Trigonal VPtTe4 from first principles

VPtTe4 was derived from CrPtTe4 (P-3m1; itself made from PtTe2 by substitution) by replacing Cr by V.

VASP relaxed the cell in PBEsol, with PBE PAW potentials (V_sv, Te, Pt), a 500 eV cutoff, Gaussian smearing of 0.1 eV. A copy was also relaxed with the machine-learned potential PET-OMat-S.

Computing times, on virtual CPUs of a shared server
Method | k-points | One run
PBEsol (VASP) | 11×11×4 | 4.3 min on 2 CPUs
SCAN (VASP) | 11×11×4 | 35 min on 4 CPUs
PET-OMat-S | n/a | under 1 s on 1 CPU
One run is the wall time to compute the 6-atom cell from scratch, at fixed geometry with those k-points, plus any analysis of its bands, orbitals and charges, which differs between methods.

A machine-learned potential finds that this structure, once disturbed, distorts and gains at least 16 meV per atom. The density of states is a broadened average over interpolated bands, and can be 20% or more from the value at the Fermi level itself. Bulk VPtTe4 was computed with parallel spins. At its relaxed geometry under PBEsol, one antiparallel start ends about 30 meV per magnetic atom higher, and no other order was tried.

The crystal is trigonal (P-3m1). Its primitive cell in extended XYZ format, in Å:
6
Lattice="3.9172 0 0 -1.9586 3.3924 0 0 0 11.2256" pbc="T T T"
V 0 0 0
Te 1.959 1.131 4.208
Te 0 2.262 1.523
Te 1.959 1.131 9.703
Te 0 2.262 7.018
Pt 0 0 5.613

Property | Method and value
Formation energy (eV/atom) | PBEsol gives −0.331, PET-OMat-S gives −0.343
Spin moment per atom (μB) | PBEsol gives 0.26
Volume per atom (Å³) | PBEsol gives 24.86, PET-OMat-S gives 26.54
Bulk modulus (GPa) | PET-OMat-S gives 35
Density of states at E_F (states/eV per atom) | PBEsol gives 0.62

It has no band gap in PBEsol, and the states at the Fermi level are mainly V d.

At 0 K, PET-OMat-S finds it unstable, with imaginary vibration in a supercell of 24 atoms (down to 104i cm⁻¹).